Relaxed structures: RhMnNi2Se8

Hydrostatic pressure was applied to RhMnNi2Se8. The atoms and the lattice relaxed at each pressure.

RhMnNi2Se8 (C2/m), at 1 GPa, spin-polarized, not the ground state, relaxed in r2SCAN+rVV10:
{"group": "C2/m", "cell": {"a": 12.442, "b": 7.149, "c": 5.066, "beta": 90.29}, "sites": [["Mn", "2b", 0, 0.5, 0], ["Ni", "4e", 0.25, 0.25, 0], ["Rh", "2a", 0, 0, 0], ["Se", "4i", 0.171, 0, 0.242], ["Se", "4i", 0.172, 0.5, 0.241], ["Se", "8j", 0.0868, 0.2494, 0.7405]]}

RhMnNi2Se8 (C2/m), at 1 GPa, spin-polarized, not the ground state, relaxed in rVV10:
{"group": "C2/m", "cell": {"a": 12.646, "b": 7.266, "c": 5.116, "beta": 90.96}, "sites": [["Mn", "2b", 0, 0.5, 0], ["Ni", "4e", 0.25, 0.25, 0], ["Rh", "2a", 0, 0, 0], ["Se", "4i", 0.1713, 0.5, 0.2413], ["Se", "4i", 0.1727, 0, 0.2441], ["Se", "8j", 0.083, 0.2523, 0.7367]]}

RhMnNi2Se8 (C2/m), at 2 GPa, spin-polarized, not the ground state, relaxed in r2SCAN+rVV10:
{"group": "C2/m", "cell": {"a": 12.412, "b": 7.129, "c": 5.006, "beta": 90.41}, "sites": [["Mn", "2b", 0, 0.5, 0], ["Ni", "4e", 0.25, 0.25, 0], ["Rh", "2a", 0, 0, 0], ["Se", "4i", 0.1712, 0, 0.2447], ["Se", "4i", 0.1721, 0.5, 0.2433], ["Se", "8j", 0.0864, 0.2495, 0.737]]}

RhMnNi2Se8 (C2/m), at 2 GPa, spin-polarized, not the ground state, relaxed in rVV10:
{"group": "C2/m", "cell": {"a": 12.606, "b": 7.241, "c": 5.067, "beta": 90.87}, "sites": [["Mn", "2b", 0, 0.5, 0], ["Ni", "4e", 0.25, 0.25, 0], ["Rh", "2a", 0, 0, 0], ["Se", "4i", 0.1711, 0.5, 0.2433], ["Se", "4i", 0.1726, 0, 0.2465], ["Se", "8j", 0.0831, 0.2524, 0.7341]]}

RhMnNi2Se8 (C2/m), at 4 GPa, spin-polarized, not the ground state, relaxed in r2SCAN+rVV10:
{"group": "C2/m", "cell": {"a": 12.352, "b": 7.092, "c": 4.912, "beta": 90.53}, "sites": [["Mn", "2b", 0, 0.5, 0], ["Ni", "4e", 0.25, 0.25, 0], ["Rh", "2a", 0, 0, 0], ["Se", "4i", 0.1716, 0, 0.2491], ["Se", "4i", 0.1723, 0.5, 0.2469], ["Se", "8j", 0.0857, 0.2497, 0.7311]]}

RhMnNi2Se8 (C2/m), at 4 GPa, spin-polarized, not the ground state, relaxed in rVV10:
{"group": "C2/m", "cell": {"a": 12.529, "b": 7.195, "c": 4.989, "beta": 90.73}, "sites": [["Mn", "2b", 0, 0.5, 0], ["Ni", "4e", 0.25, 0.25, 0], ["Rh", "2a", 0, 0, 0], ["Se", "4i", 0.1707, 0.5, 0.2466], ["Se", "4i", 0.1725, 0, 0.2507], ["Se", "8j", 0.0833, 0.2527, 0.7298]]}
